Relaxed structures: Zn4InScO7

Biaxial strain was applied to Zn4InScO7 in the (0001) plane. Positive strain is tensile. Indices refer to the conventional cell of the ordered crystal (P63/mmc). The atoms and the rest of the lattice relaxed, so that the only stress is the imposed one.

Zn4InScO7 (P63/mmc), relaxed in r2SCAN (VASP):
{"group": "P6_3/mmc", "cell": {"a": 3.349, "c": 33.216}, "sites": [["In", "2a", 0, 0, 0], ["O", "2b", 0, 0, 0.25], ["O", "4e", 0, 0, 0.1083], ["O", "4f", "1/3", "2/3", 0.5319], ["O", "4f", "1/3", "2/3", 0.6857], ["Sc", "2d", "1/3", "2/3", 0.75], ["Zn", "4e", 0, 0, 0.1674], ["Zn", "4f", "1/3", "2/3", 0.5908]]}

Zn4InScO7 (P63/mmc), +1% biaxial strain in the (0001) plane, relaxed in r2SCAN (VASP):
{"group": "P6_3/mmc", "cell": {"a": 3.382, "c": 32.959}, "sites": [["In", "2a", 0, 0, 0], ["O", "2b", 0, 0, 0.25], ["O", "4e", 0, 0, 0.108], ["O", "4f", "1/3", "2/3", 0.5317], ["O", "4f", "1/3", "2/3", 0.6855], ["Sc", "2d", "1/3", "2/3", 0.75], ["Zn", "4e", 0, 0, 0.1676], ["Zn", "4f", "1/3", "2/3", 0.591]]}

Zn4InScO7 (P63/mmc), +1% biaxial strain in the (0001) plane, relaxed in PBE (VASP):
{"group": "P6_3/mmc", "cell": {"a": 3.416, "c": 33.483}, "sites": [["In", "2a", 0, 0, 0], ["O", "2b", 0, 0, 0.25], ["O", "4e", 0, 0, 0.1082], ["O", "4f", "1/3", "2/3", 0.5317], ["O", "4f", "1/3", "2/3", 0.686], ["Sc", "2d", "1/3", "2/3", 0.75], ["Zn", "4e", 0, 0, 0.1677], ["Zn", "4f", "1/3", "2/3", 0.591]]}

Zn4InScO7 (P63/mmc), +2% biaxial strain in the (0001) plane, relaxed in r2SCAN (VASP):
{"group": "P6_3/mmc", "cell": {"a": 3.416, "c": 32.683}, "sites": [["In", "2a", 0, 0, 0], ["O", "2b", 0, 0, 0.25], ["O", "4e", 0, 0, 0.1077], ["O", "4f", "1/3", "2/3", 0.5315], ["O", "4f", "1/3", "2/3", 0.685], ["Sc", "2d", "1/3", "2/3", 0.75], ["Zn", "4e", 0, 0, 0.1676], ["Zn", "4f", "1/3", "2/3", 0.5913]]}

Zn4InScO7 (P63/mmc), +2% biaxial strain in the (0001) plane, relaxed in PBE (VASP):
{"group": "P6_3/mmc", "cell": {"a": 3.45, "c": 33.271}, "sites": [["In", "2a", 0, 0, 0], ["O", "2b", 0, 0, 0.25], ["O", "4e", 0, 0, 0.108], ["O", "4f", "1/3", "2/3", 0.5315], ["O", "4f", "1/3", "2/3", 0.6857], ["Sc", "2d", "1/3", "2/3", 0.75], ["Zn", "4e", 0, 0, 0.1678], ["Zn", "4f", "1/3", "2/3", 0.5911]]}

Zn4InScO7 (P63/mmc), +3% biaxial strain in the (0001) plane, relaxed in r2SCAN (VASP):
{"group": "P6_3/mmc", "cell": {"a": 3.449, "c": 32.411}, "sites": [["In", "2a", 0, 0, 0], ["O", "2b", 0, 0, 0.25], ["O", "4e", 0, 0, 0.1078], ["O", "4f", "1/3", "2/3", 0.5314], ["O", "4f", "1/3", "2/3", 0.6849], ["Sc", "2d", "1/3", "2/3", 0.75], ["Zn", "4e", 0, 0, 0.1681], ["Zn", "4f", "1/3", "2/3", 0.5918]]}

Zn4InScO7 (P63/mmc), +3% biaxial strain in the (0001) plane, relaxed in PBE (VASP):
{"group": "P6_3/mmc", "cell": {"a": 3.484, "c": 32.94}, "sites": [["In", "2a", 0, 0, 0], ["O", "2b", 0, 0, 0.25], ["O", "4e", 0, 0, 0.1078], ["O", "4f", "1/3", "2/3", 0.5312], ["O", "4f", "1/3", "2/3", 0.6854], ["Sc", "2d", "1/3", "2/3", 0.75], ["Zn", "4e", 0, 0, 0.168], ["Zn", "4f", "1/3", "2/3", 0.5914]]}

Zn4InScO7 (P63/mmc), +3% biaxial strain in the (0001) plane, other dimensions held, relaxed in r2SCAN (VASP):
{"group": "P6_3/mmc", "cell": {"a": 3.449, "c": 33.217}, "sites": [["In", "2a", 0, 0, 0], ["O", "2b", 0, 0, 0.25], ["O", "4e", 0, 0, 0.1081], ["O", "4f", "1/3", "2/3", 0.5313], ["O", "4f", "1/3", "2/3", 0.6855], ["Sc", "2d", "1/3", "2/3", 0.75], ["Zn", "4e", 0, 0, 0.1678], ["Zn", "4f", "1/3", "2/3", 0.5909]]}

Zn4InScO7 (P63/mmc), +3% biaxial strain in the (0001) plane, other dimensions held, relaxed in PBE (VASP):
{"group": "P6_3/mmc", "cell": {"a": 3.484, "c": 33.744}, "sites": [["In", "2a", 0, 0, 0], ["O", "2b", 0, 0, 0.25], ["O", "4e", 0, 0, 0.1082], ["O", "4f", "1/3", "2/3", 0.5314], ["O", "4f", "1/3", "2/3", 0.686], ["Sc", "2d", "1/3", "2/3", 0.75], ["Zn", "4e", 0, 0, 0.1678], ["Zn", "4f", "1/3", "2/3", 0.5909]]}
